Relaxed structures: Sb2STe2

One point defect at a time was put into Sb2STe2: Sb vacancy (3-fold site); S-on-Sb antisite (3-fold site); Te vacancy (3-fold site). The perfect cell has 35 atoms. Its lattice was held, and the atoms relaxed.

A neutral Sb vacancy (3-fold site) in Sb2STe2 (R3m), 35-atom cell, relaxed in PBE+D3(BJ):
{"group": "R3", "cell": {"a": 10.971, "c": 28.683}, "sites": [["S", "3a", 0, 0, 0.2121], ["S", "9b", 0.0441, 0.7813, 0.8812], ["S", "9b", 0.1459, 0.4392, 0.2157], ["Sb", "3a", 0, 0, 0.0254], ["Sb", "9b", 0.0414, 0.8092, 0.5038], ["Sb", "9b", 0.0491, 0.8097, 0.6932], ["Sb", "9b", 0.1311, 0.431, 0.0303], ["Sb", "9b", 0.1555, 0.4221, 0.8343], ["Te", "3a", 0, 0, 0.4292], ["Te", "3a", 0, 0, 0.6327], ["Te", "9b", 0.0466, 0.8116, 0.3007], ["Te", "9b", 0.0473, 0.8112, 0.0982], ["Te", "9b", 0.1413, 0.4284, 0.632], ["Te", "9b", 0.1498, 0.4355, 0.4321]]}

A neutral S-on-Sb antisite (3-fold site) in Sb2STe2 (R3m), 35-atom cell, relaxed in PBE+D3(BJ):
35
Lattice="-8.2933 7.1822 0 10.3667 3.5911 0 -4.1467 -4.7882 -9.5611" pbc="T T T"
Te -4.143 2.295 -9.485
Te -2.065 -1.264 -9.441
Te -6.276 -1.224 -9.414
Te 6.156 -1.143 -9.382
Te -8.346 2.366 -9.439
Te 0.02 2.403 -9.421
Te 2.144 -1.188 -9.345
S -4.133 5.099 -8.216
Sb -4.339 -2.22 -7.351
Sb -6.259 1.286 -7.436
Sb -1.931 1.265 -7.427
Sb 2.077 1.236 -7.303
Sb -8.308 4.562 -7.345
Sb -0.043 4.697 -7.327
S -4.243 0.056 -6.085
S 0.012 0.056 -6.083
S -6.313 3.48 -6.139
S -1.973 3.505 -6.138
S 4.094 0.322 -5.996
S 2.012 3.613 -6.026
S 0.086 7.077 -6.044
Te -6.246 5.945 -3.767
Te -2.091 -1.257 -3.714
Te -4.172 2.364 -3.743
Te -0.023 2.381 -3.712
Te 4.148 2.415 -3.688
Te -2.039 5.966 -3.692
Te 2.047 5.937 -3.619
Sb -4.16 4.79 -2.072
Sb -2.077 1.192 -2.032
Sb 2.049 1.231 -2.041
Sb 4.098 4.776 -1.93
Sb -2.065 8.32 -1.901
Sb 2.07 8.373 -1.934
Sb 0.008 4.762 -1.759

A neutral Te vacancy (3-fold site) in Sb2STe2 (R3m), 35-atom cell, relaxed in PBE+D3(BJ):
{"group": "R3", "cell": {"a": 10.971, "c": 28.683}, "sites": [["S", "3a", 0, 0, 0.7849], ["S", "9b", 0.0523, 0.8115, 0.4525], ["S", "9b", 0.1498, 0.4352, 0.7866], ["Sb", "3a", 0, 0, 0.4072], ["Sb", "3a", 0, 0, 0.5981], ["Sb", "9b", 0.0453, 0.8243, 0.2666], ["Sb", "9b", 0.0454, 0.8126, 0.0745], ["Sb", "9b", 0.1424, 0.4283, 0.5964], ["Sb", "9b", 0.1445, 0.4292, 0.406], ["Te", "3a", 0, 0, 0.0053], ["Te", "9b", 0.0415, 0.8037, 0.6696], ["Te", "9b", 0.0506, 0.8052, 0.8713], ["Te", "9b", 0.1407, 0.4257, 0.0053], ["Te", "9b", 0.1432, 0.4218, 0.2049]]}
